Relaxed structures: Ba3Pb5

In Ba3Pb5, one Pb atom in 20 (11-fold site) was replaced by Ga, As or Ag. All runs used one cell of 32 atoms, in which the atoms and the lattice relaxed.

Ba3Pb5 (Cmcm), relaxed in r2SCAN:
{"group": "Cmcm", "cell": {"a": 11.3, "b": 9.241, "c": 11.452}, "sites": [["Ba", "4c", 0, 0.1384, 0.25], ["Ba", "8e", 0.2061, 0.5, 0], ["Pb", "4c", 0, 0.4568, 0.75], ["Pb", "8f", 0, 0.196, 0.5556], ["Pb", "8g", 0.1987, 0.2138, 0.75]]}

Ba3Pb5 (Cmcm), relaxed in PBEsol:
{"group": "Cmcm", "cell": {"a": 11.115, "b": 9.037, "c": 11.294}, "sites": [["Ba", "4c", 0, 0.1365, 0.25], ["Ba", "8e", 0.2069, 0.5, 0], ["Pb", "4c", 0, 0.4635, 0.75], ["Pb", "8f", 0, 0.1965, 0.5543], ["Pb", "8g", 0.2018, 0.2136, 0.75]]}

Ba3Pb5 (Cmcm), relaxed in HSE06:
{"group": "Cmcm", "cell": {"a": 11.295, "b": 9.214, "c": 11.467}, "sites": [["Ba", "4c", 0, 0.1397, 0.25], ["Ba", "8e", 0.2057, 0.5, 0], ["Pb", "4c", 0, 0.4558, 0.75], ["Pb", "8f", 0, 0.195, 0.5561], ["Pb", "8g", 0.1983, 0.2121, 0.75]]}

Ga substituting for Pb (11-fold site) in Ba3Pb5 (Cmcm), 1 in 20, relaxed in r2SCAN:
{"group": "Imm2", "cell": {"a": 11.311, "b": 22.817, "c": 9.219}, "sites": [["Ba", "2a", 0, 0, 0.8596], ["Ba", "2b", 0, 0.5, 0.8523], ["Ba", "4d", 0, 0.2507, 0.1393], ["Ba", "8e", 0.2024, 0.3779, 0.5006], ["Ba", "8e", 0.2061, 0.1242, 0.5005], ["Ga", "2b", 0, 0.5, 0.4409], ["Pb", "2a", 0, 0, 0.4562], ["Pb", "4c", 0.1962, 0.5, 0.2169], ["Pb", "4c", 0.1972, 0, 0.2135], ["Pb", "4d", 0, 0.0975, 0.1946], ["Pb", "4d", 0, 0.1529, 0.8057], ["Pb", "4d", 0, 0.2502, 0.5432], ["Pb", "4d", 0, 0.3456, 0.8042], ["Pb", "4d", 0, 0.4053, 0.202], ["Pb", "8e", 0.1998, 0.2494, 0.787]]}

Ga substituting for Pb (11-fold site) in Ba3Pb5 (Cmcm), 1 in 20, relaxed in PBEsol:
{"group": "Imm2", "cell": {"a": 11.124, "b": 22.531, "c": 9.009}, "sites": [["Ba", "2a", 0, 0, 0.139], ["Ba", "2b", 0, 0.5, 0.1467], ["Ba", "4d", 0, 0.2506, 0.8619], ["Ba", "8e", 0.2028, 0.3774, 0.4995], ["Ba", "8e", 0.2069, 0.1242, 0.4995], ["Ga", "2b", 0, 0.5, 0.5521], ["Pb", "2a", 0, 0, 0.5379], ["Pb", "4c", 0.1993, 0.5, 0.7825], ["Pb", "4c", 0.2, 0, 0.7879], ["Pb", "4d", 0, 0.0981, 0.8053], ["Pb", "4d", 0, 0.1522, 0.1947], ["Pb", "4d", 0, 0.2499, 0.4629], ["Pb", "4d", 0, 0.3464, 0.1949], ["Pb", "4d", 0, 0.4044, 0.7995], ["Pb", "8e", 0.2027, 0.2495, 0.2122]]}

Ga substituting for Pb (11-fold site) in Ba3Pb5 (Cmcm), 1 in 20, relaxed in HSE06:
{"group": "Imm2", "cell": {"a": 11.308, "b": 22.855, "c": 9.194}, "sites": [["Ba", "2a", 0, 0, 0.142], ["Ba", "2b", 0, 0.5, 0.148], ["Ba", "4d", 0, 0.2507, 0.8595], ["Ba", "8e", 0.2023, 0.3776, 0.4995], ["Ba", "8e", 0.2058, 0.1241, 0.4996], ["Ga", "2b", 0, 0.5, 0.5579], ["Pb", "2a", 0, 0, 0.5453], ["Pb", "4c", 0.196, 0.5, 0.7844], ["Pb", "4c", 0.197, 0, 0.7885], ["Pb", "4d", 0, 0.0972, 0.8065], ["Pb", "4d", 0, 0.1532, 0.1935], ["Pb", "4d", 0, 0.2502, 0.4559], ["Pb", "4d", 0, 0.3452, 0.1947], ["Pb", "4d", 0, 0.4055, 0.7988], ["Pb", "8e", 0.1996, 0.2495, 0.2117]]}

As substituting for Pb (11-fold site) in Ba3Pb5 (Cmcm), 1 in 20, relaxed in r2SCAN:
{"group": "Imm2", "cell": {"a": 11.162, "b": 23.073, "c": 9.196}, "sites": [["As", "2b", 0, 0.5, 0.541], ["Ba", "2a", 0, 0, 0.1395], ["Ba", "2b", 0, 0.5, 0.1615], ["Ba", "4d", 0, 0.247, 0.8557], ["Ba", "8e", 0.1932, 0.3789, 0.502], ["Ba", "8e", 0.203, 0.1243, 0.4968], ["Pb", "2a", 0, 0, 0.5418], ["Pb", "4c", 0.1764, 0.5, 0.7723], ["Pb", "4c", 0.1974, 0, 0.7862], ["Pb", "4d", 0, 0.0976, 0.8083], ["Pb", "4d", 0, 0.1518, 0.187], ["Pb", "4d", 0, 0.248, 0.4583], ["Pb", "4d", 0, 0.3487, 0.1843], ["Pb", "4d", 0, 0.3964, 0.8391], ["Pb", "8e", 0.195, 0.2507, 0.2096]]}

As substituting for Pb (11-fold site) in Ba3Pb5 (Cmcm), 1 in 20, relaxed in PBEsol:
{"group": "Imm2", "cell": {"a": 11.006, "b": 22.705, "c": 8.989}, "sites": [["As", "2b", 0, 0.5, 0.5451], ["Ba", "2a", 0, 0, 0.1381], ["Ba", "2b", 0, 0.5, 0.1599], ["Ba", "4d", 0, 0.2476, 0.8584], ["Ba", "8e", 0.1943, 0.3793, 0.5016], ["Ba", "8e", 0.2046, 0.1242, 0.4965], ["Pb", "2a", 0, 0, 0.5358], ["Pb", "4c", 0.1852, 0.5, 0.7778], ["Pb", "4c", 0.1997, 0, 0.7859], ["Pb", "4d", 0, 0.0985, 0.8069], ["Pb", "4d", 0, 0.1512, 0.1881], ["Pb", "4d", 0, 0.2483, 0.4618], ["Pb", "4d", 0, 0.3485, 0.1861], ["Pb", "4d", 0, 0.3973, 0.8322], ["Pb", "8e", 0.2, 0.2501, 0.2086]]}

As substituting for Pb (11-fold site) in Ba3Pb5 (Cmcm), 1 in 20, relaxed in HSE06:
{"group": "Imm2", "cell": {"a": 11.149, "b": 23.096, "c": 9.178}, "sites": [["As", "2b", 0, 0.5, 0.5423], ["Ba", "2a", 0, 0, 0.1409], ["Ba", "2b", 0, 0.5, 0.1629], ["Ba", "4d", 0, 0.2472, 0.8543], ["Ba", "8e", 0.1927, 0.3791, 0.5023], ["Ba", "8e", 0.2025, 0.1242, 0.4966], ["Pb", "2a", 0, 0, 0.5433], ["Pb", "4c", 0.1751, 0.5, 0.7736], ["Pb", "4c", 0.1968, 0, 0.7875], ["Pb", "4d", 0, 0.0977, 0.8098], ["Pb", "4d", 0, 0.1519, 0.1851], ["Pb", "4d", 0, 0.2479, 0.4574], ["Pb", "4d", 0, 0.3486, 0.1835], ["Pb", "4d", 0, 0.3965, 0.8401], ["Pb", "8e", 0.1943, 0.2507, 0.2081]]}

Ag substituting for Pb (11-fold site) in Ba3Pb5 (Cmcm), 1 in 20, relaxed in r2SCAN:
{"group": "Imm2", "cell": {"a": 11.238, "b": 22.953, "c": 9.22}, "sites": [["Ag", "2b", 0, 0.5, 0.5596], ["Ba", "2a", 0, 0, 0.14], ["Ba", "2b", 0, 0.5, 0.1418], ["Ba", "4d", 0, 0.2489, 0.8581], ["Ba", "8e", 0.2025, 0.3756, 0.5007], ["Ba", "8e", 0.2058, 0.1235, 0.4973], ["Pb", "2a", 0, 0, 0.5427], ["Pb", "4c", 0.1909, 0.5, 0.7781], ["Pb", "4c", 0.2011, 0, 0.7918], ["Pb", "4d", 0, 0.0967, 0.8036], ["Pb", "4d", 0, 0.1526, 0.1914], ["Pb", "4d", 0, 0.2491, 0.4573], ["Pb", "4d", 0, 0.3476, 0.1923], ["Pb", "4d", 0, 0.4015, 0.8151], ["Pb", "8e", 0.1972, 0.2507, 0.2122]]}

Ag substituting for Pb (11-fold site) in Ba3Pb5 (Cmcm), 1 in 20, relaxed in PBEsol:
{"group": "Imm2", "cell": {"a": 11.05, "b": 22.688, "c": 9.001}, "sites": [["Ag", "2b", 0, 0.5, 0.4424], ["Ba", "2a", 0, 0, 0.8612], ["Ba", "2b", 0, 0.5, 0.8568], ["Ba", "4d", 0, 0.2488, 0.1406], ["Ba", "8e", 0.2022, 0.3752, 0.4997], ["Ba", "8e", 0.2064, 0.1239, 0.5024], ["Pb", "2a", 0, 0, 0.464], ["Pb", "4c", 0.1954, 0.5, 0.2191], ["Pb", "4c", 0.205, 0, 0.2054], ["Pb", "4d", 0, 0.0969, 0.1962], ["Pb", "4d", 0, 0.1518, 0.8082], ["Pb", "4d", 0, 0.2488, 0.5381], ["Pb", "4d", 0, 0.3479, 0.8095], ["Pb", "4d", 0, 0.4011, 0.187], ["Pb", "8e", 0.2007, 0.2504, 0.7897]]}

Ag substituting for Pb (11-fold site) in Ba3Pb5 (Cmcm), 1 in 20, relaxed in HSE06:
{"group": "Imm2", "cell": {"a": 11.233, "b": 22.999, "c": 9.207}, "sites": [["Ag", "2b", 0, 0.5, 0.4404], ["Ba", "2a", 0, 0, 0.8588], ["Ba", "2b", 0, 0.5, 0.8601], ["Ba", "4d", 0, 0.249, 0.143], ["Ba", "8e", 0.2032, 0.375, 0.4991], ["Ba", "8e", 0.2055, 0.1234, 0.5028], ["Pb", "2a", 0, 0, 0.4554], ["Pb", "4c", 0.1905, 0.5, 0.2206], ["Pb", "4c", 0.2008, 0, 0.2059], ["Pb", "4d", 0, 0.0966, 0.1955], ["Pb", "4d", 0, 0.1529, 0.8097], ["Pb", "4d", 0, 0.2491, 0.5437], ["Pb", "4d", 0, 0.3475, 0.8085], ["Pb", "4d", 0, 0.4015, 0.1842], ["Pb", "8e", 0.1967, 0.2509, 0.7889]]}
